Computed properties of ZnZrPbO5 (P-1)

This crystal was derived from CaZrGeO5 (P-1) by replacing Ge by Pb, then replacing Ca by Zn.

The geometry is from r2SCAN (500 eV cutoff) under symmetry constraints. Single-point runs followed with the hybrid HSE06. Values from PBEsol follow a separate relaxation.

Computing times, on virtual CPUs of a shared AMD EPYC server
Method | k-points | One run
r2SCAN | 6×5×4 | 1.9 min on 1 CPU
PBEsol | 6×5×4 | 84 s on 1 CPU
r2SCAN (second run) | 6×5×4 | 78 s on 1 CPU
HSE06 | 3×3×2 | 50 s on 1 CPU
HISS+SOC | 3×3×2 | 3 min on 4 CPUs
One run is the wall time to compute the 16-atom cell from scratch, at fixed geometry with those k-points, plus any analysis of its bands, orbitals and charges, which differs between methods.

Spin-orbit coupling is left out of the properties listed below, though the crystal holds Pb.

data_ZnZrPbO5
_symmetry_space_group_name_H-M 'P-1'
_symmetry_Int_Tables_number 2
_cell_length_a 5.453
_cell_length_b 6.017
_cell_length_c 7.39
_cell_angle_alpha 106.89
_cell_angle_beta 92.45
_cell_angle_gamma 115.14
loop_
_atom_site_label
_atom_site_fract_x
_atom_site_fract_y
_atom_site_fract_z
O1 0.3308 0.3668 0.1352
O2 0.8375 0.0334 0.254
O3 0.0259 0.3636 0.6561
O4 0.419 0.1884 0.4742
O5 0.2716 0.8511 0.0684
Zn1 0.3361 0.6972 0.2668
Pb1 0.6273 0.2713 0.2407
Zr1 0 0 0
Zr2 0 0 0.5

Property | Method and value
Band gap (eV) | r2SCAN gives 1.65, HSE06 gives 2.71, PBEsol gives 1.16
Formation energy (eV/atom) | r2SCAN gives −2.072, PBEsol gives −1.910
Volume per atom (Å³) | r2SCAN gives 12.88, PBEsol gives 12.84
Mean static permittivity | r2SCAN gives 29.9
Bulk modulus (GPa) | PBEsol gives 140

In r2SCAN the gap is nearly direct; the valence edge is mainly O p; the conduction edge is mainly O p and Pb s. The hybrid HISS+SOC in a DFT program disagrees on the band gap, giving 3.47 eV.

At 0 K, r2SCAN finds no imaginary vibration at the zone centre.